Relaxed structures: NbC

A uniaxial stress strained NbC along [0001]. Positive strain is tensile. The atoms and the rest of the lattice relaxed, so that the only stress is the imposed one.

NbC (P-6m2), relaxed in BEEF-vdW (VASP):
{"group": "P-6m2", "cell": {"a": 3.057, "c": 2.879}, "sites": [["C", "1b", 0, 0, 0.5], ["Nb", "1e", "2/3", "1/3", 0]]}

NbC (P-6m2), -1.6% uniaxial strain along [0001], relaxed in r2SCAN (VASP):
{"group": "P-6m2", "cell": {"a": 3.07, "c": 2.817}, "sites": [["C", "1b", 0, 0, 0.5], ["Nb", "1e", "2/3", "1/3", 0]]}

NbC (P-6m2), -1.6% uniaxial strain along [0001], relaxed in PBEsol (VASP):
{"group": "P-6m2", "cell": {"a": 3.038, "c": 2.811}, "sites": [["C", "1b", 0, 0, 0.5], ["Nb", "1e", "2/3", "1/3", 0]]}

NbC (P-6m2), -1.6% uniaxial strain along [0001], relaxed in BEEF-vdW (VASP):
{"group": "P-6m2", "cell": {"a": 3.067, "c": 2.833}, "sites": [["C", "1b", 0, 0, 0.5], ["Nb", "1e", "2/3", "1/3", 0]]}

NbC (P-6m2), -0.8% uniaxial strain along [0001], relaxed in r2SCAN (VASP):
{"group": "P-6m2", "cell": {"a": 3.064, "c": 2.84}, "sites": [["C", "1b", 0, 0, 0.5], ["Nb", "1e", "2/3", "1/3", 0]]}

NbC (P-6m2), -0.8% uniaxial strain along [0001], relaxed in PBEsol (VASP):
{"group": "P-6m2", "cell": {"a": 3.032, "c": 2.834}, "sites": [["C", "1b", 0, 0, 0.5], ["Nb", "1e", "2/3", "1/3", 0]]}

NbC (P-6m2), -0.8% uniaxial strain along [0001], relaxed in BEEF-vdW (VASP):
{"group": "P-6m2", "cell": {"a": 3.062, "c": 2.856}, "sites": [["C", "1b", 0, 0, 0.5], ["Nb", "1e", "2/3", "1/3", 0]]}

NbC (P-6m2), +0.8% uniaxial strain along [0001], relaxed in r2SCAN (VASP):
{"group": "P-6m2", "cell": {"a": 3.053, "c": 2.885}, "sites": [["C", "1b", 0, 0, 0.5], ["Nb", "1e", "2/3", "1/3", 0]]}

NbC (P-6m2), +0.8% uniaxial strain along [0001], relaxed in PBEsol (VASP):
{"group": "P-6m2", "cell": {"a": 3.022, "c": 2.879}, "sites": [["C", "1d", "1/3", "2/3", 0.5], ["Nb", "1a", 0, 0, 0]]}

NbC (P-6m2), +0.8% uniaxial strain along [0001], relaxed in BEEF-vdW (VASP):
{"group": "P-6m2", "cell": {"a": 3.052, "c": 2.902}, "sites": [["C", "1b", 0, 0, 0.5], ["Nb", "1e", "2/3", "1/3", 0]]}

NbC (P-6m2), +1.6% uniaxial strain along [0001], relaxed in r2SCAN (VASP):
{"group": "P-6m2", "cell": {"a": 3.048, "c": 2.908}, "sites": [["C", "1b", 0, 0, 0.5], ["Nb", "1e", "2/3", "1/3", 0]]}

NbC (P-6m2), +1.6% uniaxial strain along [0001], relaxed in PBEsol (VASP):
{"group": "P-6m2", "cell": {"a": 3.017, "c": 2.902}, "sites": [["C", "1b", 0, 0, 0.5], ["Nb", "1e", "2/3", "1/3", 0]]}

NbC (P-6m2), +1.6% uniaxial strain along [0001], relaxed in BEEF-vdW (VASP):
{"group": "P-6m2", "cell": {"a": 3.047, "c": 2.925}, "sites": [["C", "1b", 0, 0, 0.5], ["Nb", "1e", "2/3", "1/3", 0]]}

NbC (P-6m2), +1.6% uniaxial strain along [0001], other dimensions held, relaxed in r2SCAN (VASP):
{"group": "P-6m2", "cell": {"a": 3.059, "c": 2.908}, "sites": [["C", "1b", 0, 0, 0.5], ["Nb", "1e", "2/3", "1/3", 0]]}

NbC (P-6m2), +1.6% uniaxial strain along [0001], other dimensions held, relaxed in PBEsol (VASP):
{"group": "P-6m2", "cell": {"a": 3.027, "c": 2.902}, "sites": [["C", "1b", 0, 0, 0.5], ["Nb", "1e", "2/3", "1/3", 0]]}

NbC (P-6m2), +1.6% uniaxial strain along [0001], other dimensions held, relaxed in BEEF-vdW (VASP):
{"group": "P-6m2", "cell": {"a": 3.056, "c": 2.925}, "sites": [["C", "1b", 0, 0, 0.5], ["Nb", "1e", "2/3", "1/3", 0]]}
